Relaxed structures: CdSnO3

In CdSnO3, every Cd atom was replaced by Mg, Zn or Sr. Each began in the structure of CdSnO3, and the atoms and the lattice relaxed within its symmetry.

CdSnO3 (Pnma), relaxed in PBE+D3 (SIESTA):
{"group": "Pnma", "cell": {"a": 5.686, "b": 8.024, "c": 5.566}, "sites": [["Cd", "4c", 0.0507, 0.25, 0.9867], ["O", "4c", 0.058, 0.75, 0.6197], ["O", "8d", 0.1967, 0.5651, 0.1935], ["Sn", "4b", 0, 0, 0.5]]}

MgSnO3 (Pnma), unstable to distortion according to a learned potential, relaxed in r2SCAN (VASP):
{"group": "Pnma", "cell": {"a": 5.397, "b": 7.737, "c": 5.263}, "sites": [["Mg", "4c", 0.0426, 0.25, 0.0008], ["O", "4c", 0.0859, 0.75, 0.6344], ["O", "8d", 0.1764, 0.5714, 0.1709], ["Sn", "4b", 0, 0, 0.5]]}

MgSnO3 (Pnma), unstable to distortion according to a learned potential, relaxed in PBE (VASP):
{"group": "Pnma", "cell": {"a": 5.449, "b": 7.84, "c": 5.334}, "sites": [["Mg", "4c", 0.0408, 0.25, 0.0023], ["O", "4c", 0.0881, 0.75, 0.6343], ["O", "8d", 0.1757, 0.5716, 0.1704], ["Sn", "4b", 0, 0, 0.5]]}

MgSnO3 (Pnma), unstable to distortion according to a learned potential, relaxed in PBE+D3 (SIESTA):
{"group": "Pnma", "cell": {"a": 5.499, "b": 7.828, "c": 5.354}, "sites": [["Mg", "4c", 0.0485, 0.25, 0.9991], ["O", "4c", 0.0898, 0.75, 0.639], ["O", "8d", 0.1757, 0.5733, 0.1709], ["Sn", "4b", 0, 0, 0.5]]}

ZnSnO3 (Pnma), unstable to distortion according to a learned potential, relaxed in PBE+D3 (SIESTA):
{"group": "Pnma", "cell": {"a": 5.408, "b": 7.908, "c": 5.393}, "sites": [["O", "4c", 0.0976, 0.75, 0.6299], ["O", "8d", 0.1701, 0.5712, 0.1666], ["Sn", "4b", 0, 0, 0.5], ["Zn", "4c", 0.0333, 0.25, 0.0077]]}

SrSnO3 (Pnma), relaxed in r2SCAN (VASP):
{"group": "Pnma", "cell": {"a": 5.74, "b": 8.101, "c": 5.732}, "sites": [["O", "4c", 0.0135, 0.75, 0.5672], ["O", "8d", 0.218, 0.5354, 0.2176], ["Sn", "4b", 0, 0, 0.5], ["Sr", "4c", 0.0267, 0.25, 0.9943]]}

SrSnO3 (Pnma), relaxed in PBE+D3 (SIESTA):
{"group": "Pnma", "cell": {"a": 5.848, "b": 8.19, "c": 5.778}, "sites": [["O", "4c", 0.0245, 0.75, 0.5821], ["O", "8d", 0.2096, 0.5434, 0.2081], ["Sn", "4b", 0, 0, 0.5], ["Sr", "4c", 0.0407, 0.25, 0.9907]]}

ZnSnO3 (Pnma), held on the lattice of CdSnO3, relaxed in r2SCAN (VASP):
{"group": "Pnma", "cell": {"a": 5.615, "b": 7.921, "c": 5.491}, "sites": [["O", "4c", 0.0101, 0.25, 0.3631], ["O", "8d", 0.1888, 0.5618, 0.1829], ["Sn", "4b", 0, 0, 0.5], ["Zn", "4c", 0.0795, 0.75, 0.9792]]}

ZnSnO3 (Pnma), held on the lattice of CdSnO3, relaxed in PBE (VASP):
{"group": "Pnma", "cell": {"a": 5.675, "b": 8.037, "c": 5.56}, "sites": [["O", "4c", 0.0151, 0.25, 0.3616], ["O", "8d", 0.1888, 0.5619, 0.1819], ["Sn", "4b", 0, 0, 0.5], ["Zn", "4c", 0.0844, 0.75, 0.9773]]}

ZnSnO3 (Pnma), held on the lattice of CdSnO3, relaxed in PBE+D3 (SIESTA):
{"group": "Pnma", "cell": {"a": 5.686, "b": 8.023, "c": 5.566}, "sites": [["O", "4c", 0.0261, 0.25, 0.3593], ["O", "8d", 0.1848, 0.5625, 0.1803], ["Sn", "4b", 0, 0, 0.5], ["Zn", "4c", 0.0709, 0.75, 0.9797]]}
